Relaxed structures: Be2SeTe

One point defect at a time was put into Be2SeTe: Se vacancy; Be interstitial; O interstitial. The perfect cell has 32 atoms. Its lattice was held, and the atoms relaxed.

Be2SeTe (P-4m2), relaxed in r2SCAN:
{"group": "P-4m2", "cell": {"a": 3.832, "c": 5.409}, "sites": [["Be", "2g", 0, 0.5, 0.2705], ["Se", "1c", 0.5, 0.5, 0.5], ["Te", "1a", 0, 0, 0]]}

A neutral Se vacancy in Be2SeTe (P-4m2), 32-atom cell, relaxed in r2SCAN:
{"group": "I-42m", "cell": {"a": 10.839, "c": 10.818}, "sites": [["Be", "8i", 0.1243, 0.1243, 0.1167], ["Be", "8i", 0.1248, 0.1248, 0.6077], ["Be", "16j", 0.1242, 0.3735, 0.8842], ["Se", "2a", 0, 0, 0], ["Se", "4c", 0, 0.5, 0], ["Se", "8i", 0.249, 0.249, 0.9993], ["Te", "16j", 0.0002, 0.2477, 0.7456]]}

A neutral Se vacancy in Be2SeTe (P-4m2), 32-atom cell, relaxed in PBEsol:
{"group": "I-42m", "cell": {"a": 10.754, "c": 10.724}, "sites": [["Be", "8i", 0.121, 0.121, 0.604], ["Be", "8i", 0.1247, 0.1247, 0.1165], ["Be", "16j", 0.1243, 0.3731, 0.8841], ["Se", "2a", 0, 0, 0], ["Se", "4c", 0, 0.5, 0], ["Se", "8i", 0.2499, 0.2499, 0.9994], ["Te", "16j", 0.0003, 0.247, 0.745]]}

A neutral Be interstitial in Be2SeTe (P-4m2), 32-atom cell, spin-polarized, relaxed in r2SCAN:
{"group": "I-42m", "cell": {"a": 10.839, "c": 10.818}, "sites": [["Be", "2a", 0, 0, 0], ["Be", "8i", 0.1237, 0.1237, 0.868], ["Be", "8i", 0.1257, 0.1257, 0.3659], ["Be", "16j", 0.1227, 0.3735, 0.6368], ["Se", "4d", 0, 0.5, 0.25], ["Se", "4e", 0, 0, 0.2532], ["Se", "8i", 0.2498, 0.2498, 0.2501], ["Te", "8f", 0, 0.2563, 0], ["Te", "8g", 0, 0.2494, 0.5]]}

A neutral Be interstitial in Be2SeTe (P-4m2), 32-atom cell, spin-polarized, relaxed in PBEsol:
{"group": "I-42m", "cell": {"a": 10.754, "c": 10.724}, "sites": [["Be", "2a", 0, 0, 0], ["Be", "8i", 0.1247, 0.1247, 0.8663], ["Be", "8i", 0.1256, 0.1256, 0.3653], ["Be", "16j", 0.1228, 0.3734, 0.6372], ["Se", "4d", 0, 0.5, 0.25], ["Se", "4e", 0, 0, 0.2523], ["Se", "8i", 0.2497, 0.2497, 0.2501], ["Te", "8f", 0, 0.2557, 0], ["Te", "8g", 0, 0.2494, 0.5]]}

A neutral O interstitial in Be2SeTe (P-4m2), 32-atom cell, relaxed in r2SCAN:
33
Lattice="0 7.664 5.4088 -7.664 0 5.4088 7.664 0 5.4088" pbc="T T T"
Be -0.011 1.635 1.624
O 1.144 1.135 2.598
Be 1.571 0.004 3.666
Be -1.992 0 3.99
Te 3.723 0.009 5.317
Te 0.03 3.796 5.342
Te -3.896 0.068 5.488
Be 0.083 1.904 6.848
Be 3.813 1.896 6.819
Be -3.586 2.051 6.811
Be -0.029 5.695 6.825
Be -3.79 5.819 6.842
Be 3.827 5.798 6.917
Se 5.672 1.874 8.114
Se -1.771 1.962 8.119
Se 1.943 1.95 8.107
Se -1.898 5.747 8.137
Se 1.863 5.669 8.08
Se -5.1 2.305 8.409
Be -1.974 0.005 9.333
Be 5.773 3.835 9.282
Be 1.887 0.089 9.369
Be -1.794 3.846 9.418
Be 1.926 3.817 9.388
Be -5.692 4.145 9.416
Te -3.745 3.907 10.849
Te 3.909 3.912 10.761
Te -0.063 7.628 10.833
Te 7.591 7.595 10.757
Te 0.1 3.717 10.975
Be 0.02 5.735 12.293
Se -1.908 5.763 13.501
Se 1.952 5.903 13.509

A neutral O interstitial in Be2SeTe (P-4m2), 32-atom cell, relaxed in PBEsol:
33
Lattice="0 7.6044 5.3622 -7.6044 0 5.3622 7.6044 0 5.3622" pbc="T T T"
Be -0.005 1.629 1.602
O 1.153 1.112 2.55
Be 1.582 0.005 3.635
Be -1.986 0.003 3.957
Te 0.021 3.766 5.299
Te -3.874 0.075 5.452
Be 0.09 1.884 6.785
Be 3.781 1.877 6.754
Be -3.557 2.047 6.774
Be -0.035 5.651 6.77
Be -3.76 5.769 6.789
Be 3.787 5.752 6.859
Se 1.933 1.937 8.035
Se 5.624 1.858 8.037
Se 1.847 5.613 8.01
Se -1.745 1.944 8.053
Se -1.886 5.704 8.073
Se -5.037 2.294 8.392
Be -1.967 0.004 9.24
Be 5.726 3.799 9.194
Be 1.869 0.097 9.293
Be -1.77 3.814 9.334
Be 1.911 3.783 9.306
Be -5.661 4.135 9.331
Te 3.683 7.603 10.624
Te -3.713 3.87 10.745
Te 3.877 3.882 10.67
Te 7.521 7.532 10.658
Te -0.063 7.568 10.733
Te 0.103 3.683 10.887
Be 0.018 5.693 12.187
Se -1.896 5.713 13.378
Se 1.935 5.873 13.384
